Relaxed structures: UN2

In UN2, one N atom in 32 was replaced by C, O or As. All runs used one cell of 48 atoms, in which the atoms and the lattice relaxed.

UN2 (Fm-3m), relaxed in PBEsol (our DFT code):
{"group": "Fm-3m", "cell": {"a": 5.225}, "sites": [["N", "8c", 0.25, 0.25, 0.25], ["U", "4a", 0, 0, 0]]}

UN2 (Fm-3m), relaxed in optB88-vdW (VASP):
{"group": "Fm-3m", "cell": {"a": 5.29}, "sites": [["N", "8c", 0.25, 0.25, 0.25], ["U", "4a", 0, 0, 0]]}

UN2 (Fm-3m), relaxed in BEEF-vdW (VASP):
{"group": "Fm-3m", "cell": {"a": 5.298}, "sites": [["N", "8c", 0.25, 0.25, 0.25], ["U", "4a", 0, 0, 0]]}

UN2 (Fm-3m), relaxed in HISS (our DFT code):
{"group": "Fm-3m", "cell": {"a": 5.198}, "sites": [["N", "8c", 0.25, 0.25, 0.25], ["U", "4a", 0, 0, 0]]}

C substituting for N in UN2 (Fm-3m), 1 in 32, relaxed in PBEsol (our DFT code):
{"group": "I-43m", "cell": {"a": 10.457}, "sites": [["C", "2a", 0, 0, 0], ["N", "6b", 0, 0, 0.5], ["N", "8c", 0.2499, 0.2499, 0.2499], ["N", "12d", 0, 0.25, 0.5], ["N", "12e", 0, 0, 0.2507], ["N", "24g", 0.0007, 0.2505, 0.7495], ["U", "8c", 0.1259, 0.1259, 0.1259], ["U", "24g", 0.1248, 0.1248, 0.6251]]}

C substituting for N in UN2 (Fm-3m), 1 in 32, relaxed in BEEF-vdW (VASP):
{"group": "I-43m", "cell": {"a": 10.605}, "sites": [["C", "2a", 0, 0, 0], ["N", "6b", 0, 0, 0.5], ["N", "8c", 0.2498, 0.2498, 0.2498], ["N", "12d", 0, 0.25, 0.5], ["N", "12e", 0, 0, 0.2505], ["N", "24g", 0.0008, 0.2506, 0.7494], ["U", "8c", 0.1259, 0.1259, 0.1259], ["U", "24g", 0.1248, 0.1248, 0.6251]]}

C substituting for N in UN2 (Fm-3m), 1 in 32, relaxed in r2SCAN (VASP):
{"group": "I-43m", "cell": {"a": 10.53}, "sites": [["C", "2a", 0, 0, 0], ["N", "6b", 0, 0, 0.5], ["N", "8c", 0.2498, 0.2498, 0.2498], ["N", "12d", 0, 0.25, 0.5], ["N", "12e", 0, 0, 0.2508], ["N", "24g", 0.0008, 0.2506, 0.7494], ["U", "8c", 0.126, 0.126, 0.126], ["U", "24g", 0.1248, 0.1248, 0.625]]}

C substituting for N in UN2 (Fm-3m), 1 in 32, relaxed in HSE06 (our DFT code):
{"group": "I-43m", "cell": {"a": 10.438}, "sites": [["C", "2a", 0, 0, 0], ["N", "6b", 0, 0, 0.5], ["N", "8c", 0.2486, 0.2486, 0.2486], ["N", "12d", 0, 0.25, 0.5], ["N", "12e", 0, 0, 0.2513], ["N", "24g", 0.0018, 0.2505, 0.7495], ["U", "8c", 0.126, 0.126, 0.126], ["U", "24g", 0.1248, 0.3751, 0.3751]]}

O substituting for N in UN2 (Fm-3m), 1 in 32, spin-polarized, relaxed in PBEsol (our DFT code):
{"group": "I-43m", "cell": {"a": 10.455}, "sites": [["N", "6b", 0, 0, 0.5], ["N", "8c", 0.2474, 0.2474, 0.7526], ["N", "12d", 0, 0.25, 0.5], ["N", "12e", 0, 0, 0.2476], ["N", "24g", 0.0031, 0.2502, 0.2502], ["O", "2a", 0, 0, 0], ["U", "8c", 0.1271, 0.1271, 0.1271], ["U", "24g", 0.1245, 0.1245, 0.6252]]}

O substituting for N in UN2 (Fm-3m), 1 in 32, spin-polarized, relaxed in BEEF-vdW (VASP) (doubtful):
{"group": "I-43m", "cell": {"a": 10.602}, "sites": [["N", "6b", 0, 0, 0.5], ["N", "8c", 0.2468, 0.2468, 0.7532], ["N", "12d", 0, 0.25, 0.5], ["N", "12e", 0, 0, 0.2478], ["N", "24g", 0.004, 0.2502, 0.2502], ["O", "2a", 0, 0, 0], ["U", "8c", 0.1273, 0.1273, 0.1273], ["U", "24g", 0.1244, 0.1244, 0.6252]]}

O substituting for N in UN2 (Fm-3m), 1 in 32, spin-polarized, relaxed in r2SCAN (VASP) (doubtful):
{"group": "I-43m", "cell": {"a": 10.526}, "sites": [["N", "6b", 0, 0, 0.5], ["N", "8c", 0.2473, 0.2473, 0.7527], ["N", "12d", 0, 0.25, 0.5], ["N", "12e", 0, 0, 0.2475], ["N", "24g", 0.0034, 0.2502, 0.2502], ["O", "2a", 0, 0, 0], ["U", "8c", 0.1271, 0.1271, 0.1271], ["U", "24g", 0.1245, 0.1245, 0.6252]]}

As substituting for N in UN2 (Fm-3m), 1 in 32, relaxed in PBEsol (our DFT code):
{"group": "I-43m", "cell": {"a": 10.551}, "sites": [["As", "2a", 0, 0, 0], ["N", "6b", 0, 0, 0.5], ["N", "8c", 0.2437, 0.2437, 0.7563], ["N", "12d", 0, 0.25, 0.5], ["N", "12e", 0, 0, 0.2566], ["N", "24g", 0.0062, 0.2531, 0.2531], ["U", "8c", 0.1398, 0.1398, 0.1398], ["U", "24g", 0.1218, 0.1218, 0.6248]]}

As substituting for N in UN2 (Fm-3m), 1 in 32, relaxed in optB88-vdW (VASP):
{"group": "I-43m", "cell": {"a": 10.686}, "sites": [["As", "2a", 0, 0, 0], ["N", "6b", 0, 0, 0.5], ["N", "8c", 0.2432, 0.2432, 0.7568], ["N", "12d", 0, 0.25, 0.5], ["N", "12e", 0, 0, 0.2568], ["N", "24g", 0.0067, 0.2533, 0.2533], ["U", "8c", 0.1403, 0.1403, 0.1403], ["U", "24g", 0.1217, 0.1217, 0.6248]]}

As substituting for N in UN2 (Fm-3m), 1 in 32, relaxed in BEEF-vdW (VASP):
{"group": "I-43m", "cell": {"a": 10.707}, "sites": [["As", "2a", 0, 0, 0], ["N", "6b", 0, 0, 0.5], ["N", "8c", 0.2431, 0.2431, 0.7569], ["N", "12d", 0, 0.25, 0.5], ["N", "12e", 0, 0, 0.2579], ["N", "24g", 0.0077, 0.2536, 0.2536], ["U", "8c", 0.1409, 0.1409, 0.1409], ["U", "24g", 0.1216, 0.1216, 0.6245]]}

As substituting for N in UN2 (Fm-3m), 1 in 32, relaxed in r2SCAN (VASP):
{"group": "I-43m", "cell": {"a": 10.625}, "sites": [["As", "2a", 0, 0, 0], ["N", "6b", 0, 0, 0.5], ["N", "8c", 0.2437, 0.2437, 0.7563], ["N", "12d", 0, 0.25, 0.5], ["N", "12e", 0, 0, 0.2574], ["N", "24g", 0.0067, 0.2534, 0.2534], ["U", "8c", 0.1399, 0.1399, 0.1399], ["U", "24g", 0.1219, 0.1219, 0.6245]]}

As substituting for N in UN2 (Fm-3m), 1 in 32, relaxed in HISS (our DFT code):
{"group": "I-43m", "cell": {"a": 10.512}, "sites": [["As", "2a", 0, 0, 0], ["N", "6b", 0, 0, 0.5], ["N", "8c", 0.2449, 0.2449, 0.7551], ["N", "12d", 0, 0.25, 0.5], ["N", "12e", 0, 0, 0.2607], ["N", "24g", 0.0074, 0.2549, 0.2549], ["U", "8c", 0.1416, 0.1416, 0.1416], ["U", "24g", 0.1217, 0.1217, 0.6229]]}

As substituting for N in UN2 (Fm-3m), 1 in 32, relaxed in HSE06 (our DFT code):
{"group": "I-43m", "cell": {"a": 10.54}, "sites": [["As", "2a", 0, 0, 0], ["N", "6b", 0, 0, 0.5], ["N", "8c", 0.2442, 0.2442, 0.7558], ["N", "12d", 0, 0.25, 0.5], ["N", "12e", 0, 0, 0.2594], ["N", "24g", 0.007, 0.254, 0.254], ["U", "8c", 0.1408, 0.1408, 0.1408], ["U", "24g", 0.1217, 0.1217, 0.6238]]}
